Relaxed structures: VPd2Au2

One point defect at a time was put into VPd2Au2: Pd vacancy; V-on-Au antisite. The perfect cell has 25 atoms. Its lattice was held, and the atoms relaxed.

VPd2Au2 (I4/mmm), relaxed in PBEsol:
{"group": "I4/mmm", "cell": {"a": 2.773, "c": 19.74}, "sites": [["Au", "4e", 0, 0, 0.1951], ["Pd", "4e", 0, 0, 0.4112], ["V", "2a", 0, 0, 0]]}

A neutral Pd vacancy in VPd2Au2 (I4/mmm), 25-atom cell, relaxed in r2SCAN:
{"group": "I4", "cell": {"a": 6.241, "c": 19.994}, "sites": [["Au", "2a", 0, 0, 0.4036], ["Au", "2a", 0, 0, 0.7932], ["Au", "8c", 0.0985, 0.7011, 0.2932], ["Au", "8c", 0.0992, 0.7012, 0.9054], ["Pd", "2a", 0, 0, 0.0185], ["Pd", "8c", 0.1025, 0.7015, 0.5113], ["Pd", "8c", 0.12, 0.6947, 0.688], ["V", "2a", 0, 0, 0.6032], ["V", "8c", 0.0993, 0.6816, 0.1003]]}

A neutral Pd vacancy in VPd2Au2 (I4/mmm), 25-atom cell, relaxed in PBEsol:
{"group": "I4", "cell": {"a": 6.2, "c": 19.74}, "sites": [["Au", "2a", 0, 0, 0.204], ["Au", "2a", 0, 0, 0.5941], ["Au", "8c", 0.0987, 0.702, 0.0934], ["Au", "8c", 0.1001, 0.7008, 0.7048], ["Pd", "2a", 0, 0, 0.8143], ["Pd", "8c", 0.0999, 0.7, 0.3115], ["Pd", "8c", 0.1107, 0.6951, 0.4888], ["V", "2a", 0, 0, 0.4023], ["V", "8c", 0.102, 0.693, 0.9007]]}

A neutral V-on-Au antisite in VPd2Au2 (I4/mmm), 25-atom cell, spin-polarized, relaxed in r2SCAN:
{"group": "I4", "cell": {"a": 6.241, "c": 19.994}, "sites": [["Au", "2a", 0, 0, 0.7949], ["Au", "8c", 0.0993, 0.7017, 0.2965], ["Au", "8c", 0.1085, 0.6983, 0.9052], ["Pd", "2a", 0, 0, 0.0102], ["Pd", "2a", 0, 0, 0.1893], ["Pd", "8c", 0.0989, 0.7005, 0.5093], ["Pd", "8c", 0.1002, 0.6997, 0.689], ["V", "2a", 0, 0, 0.4065], ["V", "2a", 0, 0, 0.5992], ["V", "8c", 0.1015, 0.7008, 0.1001]]}

A neutral V-on-Au antisite in VPd2Au2 (I4/mmm), 25-atom cell, spin-polarized, relaxed in PBEsol:
{"group": "I4", "cell": {"a": 6.2, "c": 19.74}, "sites": [["Au", "2a", 0, 0, 0.5957], ["Au", "8c", 0.0989, 0.7018, 0.0967], ["Au", "8c", 0.1101, 0.6982, 0.705], ["Pd", "2a", 0, 0, 0.8106], ["Pd", "2a", 0, 0, 0.9889], ["Pd", "8c", 0.097, 0.7027, 0.3092], ["Pd", "8c", 0.0992, 0.7, 0.489], ["V", "2a", 0, 0, 0.2056], ["V", "2a", 0, 0, 0.3995], ["V", "8c", 0.1023, 0.7017, 0.9]]}
